Relaxed structures: B4P2AsSb

A uniaxial stress strained B4P2AsSb along [001]. Positive strain is tensile. Indices refer to the conventional cell of the ordered crystal (Pmm2). On the tetragonal axes of the simpler crystal in which As and Sb aren't told apart, [001] is of the type <001>. The atoms and the rest of the lattice relaxed, so that the only stress is the imposed one.

B4P2AsSb (Pmm2), relaxed in LDA (GPAW):
{"group": "Pmm2", "cell": {"a": 3.331, "b": 6.671, "c": 4.737}, "sites": [["As", "1c", 0.5, 0, 0.5029], ["B", "1a", 0, 0, 0.2464], ["B", "1b", 0, 0.5, 0.2055], ["B", "2h", 0.5, 0.2356, 0.7733], ["P", "2g", 0, 0.2429, 0.0001], ["Sb", "1d", 0.5, 0.5, 0.4984]]}

B4P2AsSb (Pmm2), -1% uniaxial strain along [001], relaxed in r2SCAN (VASP):
{"group": "Pmm2", "cell": {"a": 3.374, "b": 6.759, "c": 4.746}, "sites": [["As", "1c", 0.5, 0, 0.5034], ["B", "1a", 0, 0, 0.2471], ["B", "1b", 0, 0.5, 0.204], ["B", "2h", 0.5, 0.2347, 0.7735], ["P", "2g", 0, 0.2427, 0.0001], ["Sb", "1d", 0.5, 0.5, 0.4982]]}

B4P2AsSb (Pmm2), -1% uniaxial strain along [001], relaxed in PBEsol (VASP):
{"group": "Pmm2", "cell": {"a": 3.365, "b": 6.741, "c": 4.731}, "sites": [["As", "1c", 0.5, 0, 0.5028], ["B", "1a", 0, 0, 0.2465], ["B", "1b", 0, 0.5, 0.2029], ["B", "2h", 0.5, 0.2346, 0.7743], ["P", "2g", 0, 0.2425, 0.0002], ["Sb", "1d", 0.5, 0.5, 0.4987]]}

B4P2AsSb (Pmm2), -1% uniaxial strain along [001], relaxed in LDA (GPAW):
{"group": "Pmm2", "cell": {"a": 3.338, "b": 6.685, "c": 4.69}, "sites": [["As", "1c", 0.5, 0, 0.5028], ["B", "1a", 0, 0, 0.2463], ["B", "1b", 0, 0.5, 0.2053], ["B", "2h", 0.5, 0.2355, 0.7733], ["P", "2g", 0, 0.2428, 0.0002], ["Sb", "1d", 0.5, 0.5, 0.4986]]}

B4P2AsSb (Pmm2), +1% uniaxial strain along [001], relaxed in r2SCAN (VASP):
{"group": "Pmm2", "cell": {"a": 3.362, "b": 6.733, "c": 4.842}, "sites": [["As", "1c", 0.5, 0, 0.5038], ["B", "1a", 0, 0, 0.2471], ["B", "1b", 0, 0.5, 0.2043], ["B", "2h", 0.5, 0.2349, 0.7735], ["P", "2g", 0, 0.2428, 0.0001], ["Sb", "1d", 0.5, 0.5, 0.4977]]}

B4P2AsSb (Pmm2), +1% uniaxial strain along [001], relaxed in PBEsol (VASP):
{"group": "Pmm2", "cell": {"a": 3.351, "b": 6.712, "c": 4.826}, "sites": [["As", "1c", 0.5, 0, 0.5032], ["B", "1a", 0, 0, 0.2465], ["B", "1b", 0, 0.5, 0.2034], ["B", "2h", 0.5, 0.2348, 0.7742], ["P", "2g", 0, 0.2426, 0.0001], ["Sb", "1d", 0.5, 0.5, 0.4982]]}

B4P2AsSb (Pmm2), +1% uniaxial strain along [001], relaxed in LDA (GPAW):
{"group": "Pmm2", "cell": {"a": 3.324, "b": 6.657, "c": 4.785}, "sites": [["As", "1c", 0.5, 0, 0.5031], ["B", "1a", 0, 0, 0.2464], ["B", "1b", 0, 0.5, 0.2057], ["B", "2h", 0.5, 0.2357, 0.7732], ["P", "2g", 0, 0.2429, 0.0001], ["Sb", "1d", 0.5, 0.5, 0.4982]]}

B4P2AsSb (Pmm2), +2% uniaxial strain along [001], relaxed in r2SCAN (VASP):
{"group": "Pmm2", "cell": {"a": 3.356, "b": 6.721, "c": 4.889}, "sites": [["As", "1c", 0.5, 0, 0.504], ["B", "1a", 0, 0, 0.247], ["B", "1b", 0, 0.5, 0.2045], ["B", "2h", 0.5, 0.235, 0.7734], ["P", "2g", 0, 0.2429, 0.0001], ["Sb", "1d", 0.5, 0.5, 0.4975]]}

B4P2AsSb (Pmm2), +2% uniaxial strain along [001], relaxed in PBEsol (VASP):
{"group": "Pmm2", "cell": {"a": 3.345, "b": 6.699, "c": 4.874}, "sites": [["As", "1c", 0.5, 0, 0.5034], ["B", "1a", 0, 0, 0.2465], ["B", "1b", 0, 0.5, 0.2036], ["B", "2h", 0.5, 0.2349, 0.7741], ["P", "2g", 0, 0.2426, 0.0001], ["Sb", "1d", 0.5, 0.5, 0.498]]}

B4P2AsSb (Pmm2), +2% uniaxial strain along [001], relaxed in LDA (GPAW):
{"group": "Pmm2", "cell": {"a": 3.318, "b": 6.644, "c": 4.832}, "sites": [["As", "1c", 0.5, 0, 0.5033], ["B", "1a", 0, 0, 0.2464], ["B", "1b", 0, 0.5, 0.2059], ["B", "2h", 0.5, 0.2358, 0.7731], ["P", "2g", 0, 0.2429, 0.0001], ["Sb", "1d", 0.5, 0.5, 0.498]]}

B4P2AsSb (Pmm2), +2% uniaxial strain along [001], other dimensions held, relaxed in r2SCAN (VASP):
{"group": "Pmm2", "cell": {"a": 3.368, "b": 6.745, "c": 4.889}, "sites": [["As", "1c", 0.5, 0, 0.504], ["B", "1a", 0, 0, 0.2471], ["B", "1b", 0, 0.5, 0.2047], ["B", "2h", 0.5, 0.2351, 0.7733], ["P", "2g", 0, 0.2429, 0.0001], ["Sb", "1d", 0.5, 0.5, 0.4974]]}

B4P2AsSb (Pmm2), +2% uniaxial strain along [001], other dimensions held, relaxed in PBEsol (VASP):
{"group": "Pmm2", "cell": {"a": 3.358, "b": 6.726, "c": 4.874}, "sites": [["As", "1c", 0.5, 0, 0.5035], ["B", "1a", 0, 0, 0.2465], ["B", "1b", 0, 0.5, 0.2038], ["B", "2h", 0.5, 0.2349, 0.774], ["P", "2g", 0, 0.2427, 0.0001], ["Sb", "1d", 0.5, 0.5, 0.4979]]}

B4P2AsSb (Pmm2), +2% uniaxial strain along [001], other dimensions held, relaxed in LDA (GPAW):
{"group": "Pmm2", "cell": {"a": 3.331, "b": 6.67, "c": 4.832}, "sites": [["As", "1c", 0.5, 0, 0.5034], ["B", "1a", 0, 0, 0.2464], ["B", "1b", 0, 0.5, 0.206], ["B", "2h", 0.5, 0.2358, 0.773], ["P", "2g", 0, 0.243, 0.0001], ["Sb", "1d", 0.5, 0.5, 0.4979]]}
